Relaxed structures: MgZn4SeTe4

In MgZn4SeTe4, a fraction x of the Te atoms was replaced by S. Every composition used one cell of 20 atoms with 8 of these sites, and the atoms and the lattice relaxed.

MgZn4SeTe4 (Cm), relaxed in PBEsol (GPAW):
{"group": "Cm", "cell": {"a": 7.378, "b": 4.273, "c": 17.725, "beta": 97.9}, "sites": [["Mg", "2a", 0.0995, 0.5, 0.7977], ["Se", "2a", 0.3483, 0.5, 0.5455], ["Te", "2a", 0.0519, 0, 0.1565], ["Te", "2a", 0.1523, 0.5, 0.9564], ["Te", "2a", 0.2443, 0, 0.7332], ["Te", "2a", 0.452, 0, 0.3559], ["Zn", "2a", 0.0028, 0, 0.0077], ["Zn", "2a", 0.1944, 0, 0.5839], ["Zn", "2a", 0.3023, 0.5, 0.4064], ["Zn", "2a", 0.4022, 0, 0.2069]]}

MgZn4SeTe4 (Cm), relaxed in r2SCAN (VASP):
{"group": "Cm", "cell": {"a": 7.445, "b": 4.307, "c": 17.837, "beta": 97.97}, "sites": [["Mg", "2a", 0.0978, 0.5, 0.7968], ["Se", "2a", 0.3485, 0.5, 0.546], ["Te", "2a", 0.0522, 0, 0.1561], ["Te", "2a", 0.152, 0.5, 0.955], ["Te", "2a", 0.2435, 0, 0.7343], ["Te", "2a", 0.4525, 0, 0.3563], ["Zn", "2a", 0.0029, 0, 0.0069], ["Zn", "2a", 0.1949, 0, 0.5847], ["Zn", "2a", 0.3029, 0.5, 0.4071], ["Zn", "2a", 0.4027, 0, 0.2069]]}

Mg2Zn8Se2Te5S3 (Pm), relaxed in r2SCAN (VASP):
{"group": "Pm", "cell": {"a": 7.174, "b": 4.157, "c": 17.084, "beta": 97.74}, "sites": [["Mg", "1a", 0.4234, 0, 0.1934], ["Mg", "1b", 0.8814, 0.5, 0.2159], ["S", "1a", 0.3502, 0, 0.0478], ["S", "1a", 0.7491, 0, 0.2598], ["S", "1b", 0.0503, 0.5, 0.6413], ["Se", "1a", 0.1431, 0, 0.4528], ["Se", "1b", 0.658, 0.5, 0.4496], ["Te", "1a", 0.5494, 0, 0.6441], ["Te", "1a", 0.9572, 0, 0.8457], ["Te", "1b", 0.2584, 0.5, 0.2593], ["Te", "1b", 0.4385, 0.5, 0.8481], ["Te", "1b", 0.8437, 0.5, 0.052], ["Zn", "1a", 0.0222, 0, 0.0029], ["Zn", "1a", 0.1798, 0, 0.5979], ["Zn", "1a", 0.6012, 0, 0.7987], ["Zn", "1a", 0.7963, 0, 0.3993], ["Zn", "1b", 0.0902, 0.5, 0.7798], ["Zn", "1b", 0.3072, 0.5, 0.4139], ["Zn", "1b", 0.4753, 0.5, 0.0023], ["Zn", "1b", 0.7253, 0.5, 0.5951]]}

Mg2Zn8Se2Te3S5 (Pm), relaxed in r2SCAN (VASP):
{"group": "Pm", "cell": {"a": 6.989, "b": 4.06, "c": 16.623, "beta": 97.76}, "sites": [["Mg", "1a", 0.3991, 0, 0.201], ["Mg", "1b", 0.9078, 0.5, 0.2201], ["S", "1a", 0.344, 0, 0.0495], ["S", "1a", 0.5551, 0, 0.6462], ["S", "1a", 0.7466, 0, 0.2591], ["S", "1a", 0.9485, 0, 0.8478], ["S", "1b", 0.2582, 0.5, 0.2527], ["Se", "1a", 0.153, 0, 0.4453], ["Se", "1b", 0.6444, 0.5, 0.4486], ["Te", "1b", 0.046, 0.5, 0.6464], ["Te", "1b", 0.4493, 0.5, 0.8488], ["Te", "1b", 0.8541, 0.5, 0.053], ["Zn", "1a", 0.0135, 0, 0.9911], ["Zn", "1a", 0.2256, 0, 0.5956], ["Zn", "1a", 0.6186, 0, 0.7914], ["Zn", "1a", 0.7979, 0, 0.4016], ["Zn", "1b", 0.0783, 0.5, 0.8037], ["Zn", "1b", 0.3, 0.5, 0.3941], ["Zn", "1b", 0.4828, 0.5, 0.0072], ["Zn", "1b", 0.677, 0.5, 0.5969]]}

Mg2Zn8Se2TeS7 (Pm), relaxed in r2SCAN (VASP):
{"group": "Pm", "cell": {"a": 6.816, "b": 3.946, "c": 16.222, "beta": 97.9}, "sites": [["Mg", "1a", 0.4028, 0, 0.1991], ["Mg", "1b", 0.8986, 0.5, 0.2036], ["S", "1a", 0.3545, 0, 0.0463], ["S", "1a", 0.5447, 0, 0.6504], ["S", "1a", 0.7502, 0, 0.2549], ["S", "1b", 0.0526, 0.5, 0.6458], ["S", "1b", 0.252, 0.5, 0.2503], ["S", "1b", 0.4507, 0.5, 0.8484], ["S", "1b", 0.8447, 0.5, 0.0515], ["Se", "1a", 0.1512, 0, 0.4487], ["Se", "1b", 0.6502, 0.5, 0.4541], ["Te", "1a", 0.9486, 0, 0.85], ["Zn", "1a", 0.0037, 0, 0.011], ["Zn", "1a", 0.201, 0, 0.6006], ["Zn", "1a", 0.5757, 0, 0.7958], ["Zn", "1a", 0.7978, 0, 0.3996], ["Zn", "1b", 0.1208, 0.5, 0.7904], ["Zn", "1b", 0.3012, 0.5, 0.3956], ["Zn", "1b", 0.4982, 0.5, 0.9963], ["Zn", "1b", 0.7008, 0.5, 0.6077]]}

MgZn4SeS4 (Cm), relaxed in PBEsol (GPAW):
{"group": "Cm", "cell": {"a": 6.692, "b": 3.869, "c": 15.97, "beta": 97.99}, "sites": [["Mg", "2a", 0.1014, 0.5, 0.8037], ["S", "2a", 0.0507, 0, 0.1523], ["S", "2a", 0.1529, 0.5, 0.9587], ["S", "2a", 0.2493, 0, 0.7479], ["S", "2a", 0.4485, 0, 0.3453], ["Se", "2a", 0.3482, 0.5, 0.5452], ["Zn", "2a", 0.0019, 0, 0.0056], ["Zn", "2a", 0.2005, 0, 0.6018], ["Zn", "2a", 0.2972, 0.5, 0.3912], ["Zn", "2a", 0.3995, 0, 0.1984]]}
